Crystal record: SnRuSe4 (Cmmm)

This crystal was modelled from PbRuO4 (Cmmm; itself made from RuO2 by substitution) by replacing O by Se, then replacing Pb by Sn.

How was it computed?
VASP relaxed the cell in PBE, with PBE PAW potentials (Se, Ru_pv, Sn_d), a 500 eV cutoff, Gaussian smearing of 0.1 eV. That geometry also served for r2SCAN (VASP). A copy was also relaxed with the machine-learned potential MACE-MPA-0.

Computing times, on virtual CPUs of a shared server
Method | k-points | One run
PBE (VASP) | 5×5×5 | 2.2 min on 4 CPUs
r2SCAN (VASP) | 5×5×5 | 4.9 min on 4 CPUs
HSE06 (VASP) | 3×3×3 | 10 min on 8 CPUs
MACE-MPA-0 | n/a | under 1 s on 1 CPU
One run is the wall time to compute the 12-atom cell from scratch, at fixed geometry with those k-points, plus any analysis of its bands, orbitals and charges, which differs between methods.

A machine-learned potential finds that this structure, once disturbed, distorts and gains at least 144 meV per atom. The density of states is a broadened average over interpolated bands, and can be 20% or more from the value at the Fermi level itself.

Where are the atoms?
The crystal is orthorhombic (Cmmm). Its 12-atom cell in fractional coordinates:
a, b, c = 7.278, 7.278, 7.278 Å; α, β, γ = 72.1°, 67.1°, 107.67°
Se 0.9565 0.2065 0.25
Se 0.5435 0.7935 0.25
Se 0.5 0.327 0.173
Se 0.5 0.673 0.827
Se 0.4565 0.2065 0.75
Se 0.0435 0.7935 0.75
Se 0 0.327 0.673
Se 0 0.673 0.327
Ru 0.25 0.5 0.25
Ru 0.75 0.5 0.75
Sn 0 0 0
Sn 0.5 0 0.5

What does the calculation predict?
Property | Method and value
Formation energy (eV/atom) | PBE gives −0.057, MACE-MPA-0 gives −0.088
Volume per atom (Å³) | PBE gives 24.67, MACE-MPA-0 gives 25.61
Density of states within 0.4 eV of E_F (states/eV per atom) | PBE gives 0.87, r2SCAN gives 0.80

It has no band gap in PBE, and the states at the Fermi level are mainly Se p and Ru d.

What is known of its stability?
At 0 K, MACE-MPA-0 finds it unstable, with imaginary vibration at the zone centre (down to 63i cm⁻¹).